Relaxed structures: ZnO

Films of ZnO with (100) faces were cut to different thicknesses. Each has the bulk's composition, and bare surfaces. The in-plane lattice was held at the bulk's, and all atoms relaxed.

The (100) surface of ZnO (P42/mnm), 5.6 Å film, relaxed in LDA (Quantum ESPRESSO):
8
Lattice="5.4402 0 0 0 3.2117 0 0 0 16.5363" pbc="T T F"
O 0.967 1.606 6.721
Zn 4.596 1.606 6.975
Zn 1.798 0 7.139
O 3.696 0 7.231
O 1.744 0 9.305
Zn 3.642 0 9.398
Zn 0.845 1.606 9.561
O 4.474 1.606 9.815

The (100) surface of ZnO (P42/mnm), 8.3 Å film, relaxed in LDA (Quantum ESPRESSO):
12
Lattice="5.4402 0 0 0 3.2117 0 0 0 19.3184" pbc="T T F"
O 0.976 1.606 6.645
Zn 4.619 1.606 6.971
Zn 1.748 0 7.211
O 3.703 0 7.331
O 1.672 0 9.295
Zn 3.603 0 9.383
Zn 0.883 1.606 9.936
O 4.392 1.606 10.023
O 0.983 1.606 11.987
Zn 4.468 1.606 12.108
Zn 1.899 0 12.347
O 3.696 0 12.674

The (100) surface of ZnO (P42/mnm), 11.1 Å film, relaxed in LDA (Quantum ESPRESSO):
16
Lattice="5.4402 0 0 0 3.2117 0 0 0 22.1006" pbc="T T F"
O 1.023 1.606 6.662
Zn 4.668 1.606 6.997
Zn 1.784 0 7.248
O 3.75 0 7.364
O 1.71 0 9.318
Zn 3.645 0 9.399
Zn 0.97 1.606 10.025
O 4.436 1.606 10.068
O 1.004 1.606 12.033
Zn 4.47 1.606 12.076
Zn 1.795 0 12.702
O 3.73 0 12.783
O 1.691 0 14.737
Zn 3.656 0 14.853
Zn 0.772 1.606 15.104
O 4.417 1.606 15.438
